Relaxed structures: Ti2Ag

One point defect at a time was put into strained Ti2Ag: Ti-on-Ag antisite; N interstitial. The perfect cell has 27 atoms. Its lattice was held, and the atoms relaxed.

Ti2Ag (I4/mmm), under +2% of biaxial strain in the (001) plane, relaxed in PBEsol (VASP):
{"group": "I4/mmm", "cell": {"a": 2.957, "c": 11.487}, "sites": [["Ag", "2a", 0, 0, 0], ["Ti", "4e", 0, 0, 0.329]]}

A neutral Ti-on-Ag antisite in Ti2Ag (I4/mmm), under +2% of biaxial strain in the (001) plane, 27-atom cell, relaxed in PBEsol (VASP):
{"group": "I4/mmm", "cell": {"a": 8.872, "c": 11.487}, "sites": [["Ag", "8h", 0.167, 0.167, 0.5], ["Ag", "8i", 0, 0.3345, 0], ["Ti", "2a", 0, 0, 0], ["Ti", "4e", 0, 0, 0.3277], ["Ti", "16m", 0.1651, 0.1651, 0.1706], ["Ti", "16n", 0, 0.3347, 0.3298]]}

A neutral N interstitial in Ti2Ag (I4/mmm), under +2% of biaxial strain in the (001) plane, 27-atom cell, relaxed in PBEsol (VASP):
{"group": "I4mm", "cell": {"a": 8.872, "c": 11.487}, "sites": [["Ag", "2a", 0, 0, 0.3554], ["Ag", "8c", 0.1696, 0.1696, 0.8219], ["Ag", "8d", 0, 0.3328, 0.3312], ["N", "2a", 0, 0, 0.1641], ["Ti", "2a", 0, 0, 0.6586], ["Ti", "2a", 0, 0, 0.9864], ["Ti", "8c", 0.1614, 0.1614, 0.1587], ["Ti", "8c", 0.1701, 0.1701, 0.504], ["Ti", "8d", 0, 0.3334, 0.9965], ["Ti", "8d", 0, 0.3378, 0.6576]]}
